Orthorhombic Fe5Co2Ni from first principles

The starting structure is that of Fe (Fm-3m), with 1/8 of the Fe replaced by Ni and 1/4 of the Fe replaced by Co in one ordered arrangement.

How was it computed?
The geometry is from PBEsol (VASP, 450 eV cutoff) under symmetry constraints. Single-point runs followed with MN15-L (VASP). Values from the machine-learned potential MACE-MPA-0 follow a separate relaxation.

Computing times, on virtual CPUs of a shared Intel Xeon server
Method | k-points | One run
PBEsol (VASP) | 9×9×9 | not given
MN15-L (VASP) | 9×9×9 | not given
r2SCAN (GPAW) | 9×9×9 | 21 min on 8 CPUs
MACE-MPA-0 | n/a | under 1 s on 1 CPU
PBEsol+DMFT (w2dynamics) | 10×10×10 | not given
One run is the wall time to compute the 8-atom cell from scratch, at fixed geometry with those k-points, plus any analysis of its bands, orbitals and charges, which differs between methods. DMFT's k-points and times are for primitive cells, which can have fewer atoms, and one run covers its bands and all the iterations of its loop.

A machine-learned potential finds that this structure, once disturbed, distorts and gains at least 63 meV per atom. MN15-L is a nonseparable meta-GGA of the Minnesota family, fitted mostly to molecules. The density of states is a broadened average over interpolated bands, and can be 20% or more from the value at the Fermi level itself. The spins were started parallel, and another order may lie lower.

What does the calculation predict?
Formation energy (eV/atom): PBEsol gives 0.077, MACE-MPA-0 gives 0.055
Spin moment per atom (μB): PBEsol gives 2.03, MN15-L gives 2.33
Volume per atom (Å³): PBEsol gives 10.95, MACE-MPA-0 gives 11.62
Density of states at E_F (states/eV per atom): PBEsol gives 1.09, MN15-L gives 0.71

It has no band gap in PBEsol, and the states at the Fermi level are mainly Fe d and Co d. The force field EAM has no result, as it relaxes the parent to another structure. Dynamical mean-field theory (PBEsol+DMFT in w2dynamics; U = 7.3 eV and J = 0.88 eV on Co d; U = 6.6 eV and J = 0.82 eV on Fe d; U = 8.5 eV and J = 0.93 eV on Ni d) describes the paramagnet at 600 K. Such results depend on U and J. The paramagnet is a metal whose quasiparticles are damped, so its mass enhancement is rough. It has a mass enhancement of 3.0 and unscreened d moments of up to 1.5 μB.

What is known of its stability?
At 0 K, MACE-MPA-0 finds almost no stiffness against one strain. In PBEsol it is unstable against its elements.

Where are the atoms?
The crystal is orthorhombic (F222). Its primitive cell in extended XYZ format, in Å:
8
Lattice="0 3.6231 4.9605 2.4368 0 4.9605 2.4368 3.6231 0" pbc="T T T"
Fe 0 0 0
Fe 3.655 5.435 8.725
Fe 2.437 3.623 7.413
Fe 3.655 5.435 6.157
Fe 2.437 3.623 2.509
Co 1.218 1.812 3.708
Co 1.218 1.812 1.252
Ni 2.437 3.623 4.961